Relaxed structures: HfTi2NbN4

Hydrostatic pressure was applied to HfTi2NbN4. The atoms and the lattice relaxed at each pressure.

HfTi2NbN4 (P2/m), relaxed in PW91 (SIESTA):
{"group": "P2/m", "cell": {"a": 5.362, "b": 3.094, "c": 5.379, "beta": 109.34}, "sites": [["Hf", "1f", 0, 0.5, 0.5], ["N", "2m", 0.2523, 0, 0.7622], ["N", "2n", 0.2444, 0.5, 0.2363], ["Nb", "1g", 0.5, 0, 0.5], ["Ti", "1a", 0, 0, 0], ["Ti", "1e", 0.5, 0.5, 0]]}

HfTi2NbN4 (P2/m), at 4 GPa, relaxed in PBEsol (VASP):
{"group": "P2/m", "cell": {"a": 5.273, "b": 3.042, "c": 5.286, "beta": 109.34}, "sites": [["Hf", "1f", 0, 0.5, 0.5], ["N", "2m", 0.2532, 0, 0.7625], ["N", "2n", 0.2451, 0.5, 0.2365], ["Nb", "1g", 0.5, 0, 0.5], ["Ti", "1a", 0, 0, 0], ["Ti", "1e", 0.5, 0.5, 0]]}

HfTi2NbN4 (P2/m), at 4 GPa, relaxed in PW91 (SIESTA):
{"group": "P2/m", "cell": {"a": 5.338, "b": 3.079, "c": 5.355, "beta": 109.36}, "sites": [["Hf", "1f", 0, 0.5, 0.5], ["N", "2m", 0.2525, 0, 0.7626], ["N", "2n", 0.2444, 0.5, 0.2359], ["Nb", "1g", 0.5, 0, 0.5], ["Ti", "1a", 0, 0, 0], ["Ti", "1e", 0.5, 0.5, 0]]}

HfTi2NbN4 (P2/m), at 8 GPa, relaxed in PBEsol (VASP):
{"group": "P2/m", "cell": {"a": 5.251, "b": 3.029, "c": 5.265, "beta": 109.33}, "sites": [["Hf", "1f", 0, 0.5, 0.5], ["N", "2m", 0.2535, 0, 0.763], ["N", "2n", 0.245, 0.5, 0.2362], ["Nb", "1g", 0.5, 0, 0.5], ["Ti", "1a", 0, 0, 0], ["Ti", "1e", 0.5, 0.5, 0]]}

HfTi2NbN4 (P2/m), at 8 GPa, relaxed in PW91 (SIESTA):
{"group": "P2/m", "cell": {"a": 5.312, "b": 3.065, "c": 5.332, "beta": 109.35}, "sites": [["Hf", "1f", 0, 0.5, 0.5], ["N", "2m", 0.2529, 0, 0.7631], ["N", "2n", 0.2443, 0.5, 0.2356], ["Nb", "1g", 0.5, 0, 0.5], ["Ti", "1a", 0, 0, 0], ["Ti", "1e", 0.5, 0.5, 0]]}

HfTi2NbN4 (P2/m), at 12 GPa, relaxed in PBEsol (VASP):
{"group": "P2/m", "cell": {"a": 5.23, "b": 3.017, "c": 5.246, "beta": 109.33}, "sites": [["Hf", "1f", 0, 0.5, 0.5], ["N", "2m", 0.2537, 0, 0.7634], ["N", "2n", 0.245, 0.5, 0.2358], ["Nb", "1g", 0.5, 0, 0.5], ["Ti", "1a", 0, 0, 0], ["Ti", "1e", 0.5, 0.5, 0]]}

HfTi2NbN4 (P2/m), at 12 GPa, relaxed in PW91 (SIESTA):
{"group": "P2/m", "cell": {"a": 5.289, "b": 3.052, "c": 5.311, "beta": 109.34}, "sites": [["Hf", "1f", 0, 0.5, 0.5], ["N", "2m", 0.2532, 0, 0.7636], ["N", "2n", 0.2444, 0.5, 0.2352], ["Nb", "1g", 0.5, 0, 0.5], ["Ti", "1a", 0, 0, 0], ["Ti", "1e", 0.5, 0.5, 0]]}

HfTi2NbN4 (P2/m), at 16 GPa, relaxed in PBEsol (VASP):
{"group": "P2/m", "cell": {"a": 5.21, "b": 3.005, "c": 5.227, "beta": 109.32}, "sites": [["Hf", "1f", 0, 0.5, 0.5], ["N", "2m", 0.2539, 0, 0.7638], ["N", "2n", 0.2449, 0.5, 0.2355], ["Nb", "1g", 0.5, 0, 0.5], ["Ti", "1a", 0, 0, 0], ["Ti", "1e", 0.5, 0.5, 0]]}

HfTi2NbN4 (P2/m), at 16 GPa, relaxed in PW91 (SIESTA):
{"group": "P2/m", "cell": {"a": 5.268, "b": 3.039, "c": 5.289, "beta": 109.32}, "sites": [["Hf", "1f", 0, 0.5, 0.5], ["N", "2m", 0.2535, 0, 0.764], ["N", "2n", 0.2444, 0.5, 0.2349], ["Nb", "1g", 0.5, 0, 0.5], ["Ti", "1a", 0, 0, 0], ["Ti", "1e", 0.5, 0.5, 0]]}
